Relaxed structures: In4Ga4SSe7

The amount of Zn in In4Ga4SSe7 was varied, by putting it in place of one In atom (site 2 of 4) in cells of 48 and 16 atoms. In each cell the atoms and the lattice relaxed.

In4Ga4SSe7 (P3m1), relaxed in PBE+D3(BJ) (GPAW):
{"group": "P3m1", "cell": {"a": 3.87, "c": 32.615}, "sites": [["Ga", "1b", "1/3", "2/3", 0.0833], ["Ga", "1b", "1/3", "2/3", 0.5797], ["Ga", "1c", "2/3", "1/3", 0.421], ["Ga", "1c", "2/3", "1/3", 0.9174], ["In", "1b", "1/3", "2/3", 0.1635], ["In", "1b", "1/3", "2/3", 0.6598], ["In", "1c", "2/3", "1/3", 0.3407], ["In", "1c", "2/3", "1/3", 0.8372], ["S", "1b", "1/3", "2/3", 0.4509], ["Se", "1b", "1/3", "2/3", 0.2987], ["Se", "1b", "1/3", "2/3", 0.7952], ["Se", "1b", "1/3", "2/3", 0.9526], ["Se", "1c", "2/3", "1/3", 0.0481], ["Se", "1c", "2/3", "1/3", 0.2055], ["Se", "1c", "2/3", "1/3", 0.5445], ["Se", "1c", "2/3", "1/3", 0.7019]]}

In4Ga4SSe7 (P3m1), relaxed in LDA (CP2K):
{"group": "P3m1", "cell": {"a": 3.822, "c": 32.369}, "sites": [["Ga", "1b", "1/3", "2/3", 0.0834], ["Ga", "1b", "1/3", "2/3", 0.5791], ["Ga", "1c", "2/3", "1/3", 0.4214], ["Ga", "1c", "2/3", "1/3", 0.9173], ["In", "1b", "1/3", "2/3", 0.1632], ["In", "1b", "1/3", "2/3", 0.6589], ["In", "1c", "2/3", "1/3", 0.3415], ["In", "1c", "2/3", "1/3", 0.8376], ["S", "1b", "1/3", "2/3", 0.4511], ["Se", "1b", "1/3", "2/3", 0.2995], ["Se", "1b", "1/3", "2/3", 0.7956], ["Se", "1b", "1/3", "2/3", 0.9523], ["Se", "1c", "2/3", "1/3", 0.0485], ["Se", "1c", "2/3", "1/3", 0.2053], ["Se", "1c", "2/3", "1/3", 0.5443], ["Se", "1c", "2/3", "1/3", 0.701]]}

Zn substituting for In (site 2 of 4) in In4Ga4SSe7 (P3m1), 8.33% Zn, relaxed in PBE+D3(BJ) (GPAW):
{"group": "P31m", "cell": {"a": 6.709, "c": 32.153}, "sites": [["Ga", "1a", 0, 0, 0.4138], ["Ga", "1a", 0, 0, 0.9182], ["Ga", "2b", "1/3", "2/3", 0.4207], ["Ga", "2b", "1/3", "2/3", 0.9183], ["Ga", "3c", 0, 0.6663, 0.0858], ["Ga", "3c", 0, 0.6671, 0.5766], ["In", "1a", 0, 0, 0.8369], ["In", "2b", "1/3", "2/3", 0.3394], ["In", "2b", "1/3", "2/3", 0.8369], ["In", "3c", 0, 0.6659, 0.1672], ["In", "3c", 0, 0.6667, 0.658], ["S", "3c", 0, 0.6682, 0.4494], ["Se", "1a", 0, 0, 0.0502], ["Se", "1a", 0, 0, 0.2092], ["Se", "1a", 0, 0, 0.5412], ["Se", "1a", 0, 0, 0.7006], ["Se", "2b", "1/3", "2/3", 0.05], ["Se", "2b", "1/3", "2/3", 0.2097], ["Se", "2b", "1/3", "2/3", 0.5414], ["Se", "2b", "1/3", "2/3", 0.7006], ["Se", "3c", 0, 0.6667, 0.7944], ["Se", "3c", 0, 0.6667, 0.9539], ["Se", "3c", 0, 0.6797, 0.301], ["Zn", "1a", 0, 0, 0.337]]}

Zn substituting for In (site 2 of 4) in In4Ga4SSe7 (P3m1), 8.33% Zn, relaxed in LDA (CP2K):
{"group": "P31m", "cell": {"a": 6.626, "c": 31.875}, "sites": [["Ga", "1a", 0, 0, 0.4139], ["Ga", "1a", 0, 0, 0.9185], ["Ga", "2b", "1/3", "2/3", 0.421], ["Ga", "2b", "1/3", "2/3", 0.9185], ["Ga", "3c", 0, 0.6664, 0.0862], ["Ga", "3c", 0, 0.6672, 0.5758], ["In", "1a", 0, 0, 0.8374], ["In", "2b", "1/3", "2/3", 0.34], ["In", "2b", "1/3", "2/3", 0.8374], ["In", "3c", 0, 0.666, 0.1672], ["In", "3c", 0, 0.6668, 0.6569], ["S", "3c", 0, 0.668, 0.4492], ["Se", "1a", 0, 0, 0.0508], ["Se", "1a", 0, 0, 0.2095], ["Se", "1a", 0, 0, 0.5406], ["Se", "1a", 0, 0, 0.6996], ["Se", "2b", "1/3", "2/3", 0.0507], ["Se", "2b", "1/3", "2/3", 0.2098], ["Se", "2b", "1/3", "2/3", 0.5408], ["Se", "2b", "1/3", "2/3", 0.6995], ["Se", "3c", 0, 0.6667, 0.7948], ["Se", "3c", 0, 0.6667, 0.9538], ["Se", "3c", 0, 0.681, 0.3016], ["Zn", "1a", 0, 0, 0.3377]]}

Zn substituting for In (site 2 of 4) in In4Ga4SSe7 (P3m1), 25% Zn, spin-polarized, relaxed in PBE+D3(BJ) (GPAW):
16
Lattice="3.8648 0 0 -1.9324 3.347 0 0 0 31.8669" pbc="T T T"
Se 1.932 1.116 1.685
Ga 0 2.231 2.838
In 0 2.231 5.455
Se 1.932 1.116 6.828
Se 0 2.231 9.828
Zn 1.932 1.116 10.659
Ga 1.932 1.116 13.154
S 0 2.231 14.153
Se 1.932 1.116 17.14
Ga 0 2.231 18.287
In 0 2.231 20.902
Se 1.932 1.116 22.276
Se 0 2.231 25.307
In 1.932 1.116 26.681
Ga 1.932 1.116 29.296
Se 0 2.231 30.446

Zn substituting for In (site 2 of 4) in In4Ga4SSe7 (P3m1), 25% Zn, spin-polarized, relaxed in LDA (CP2K):
16
Lattice="3.8159 0 0 -1.9079 3.3047 0 0 0 31.6024" pbc="T T T"
Se 1.908 1.102 1.689
Ga 0 2.203 2.824
In 0 2.203 5.408
Se 1.908 1.102 6.773
Se 0 2.203 9.78
Zn 1.908 1.102 10.602
Ga 1.908 1.102 13.055
S 0 2.203 14.032
Se 1.908 1.102 16.987
Ga 0 2.203 18.114
In 0 2.203 20.698
Se 1.908 1.102 22.063
Se 0 2.203 25.102
In 1.908 1.102 26.466
Ga 1.908 1.102 29.048
Se 0 2.203 30.18
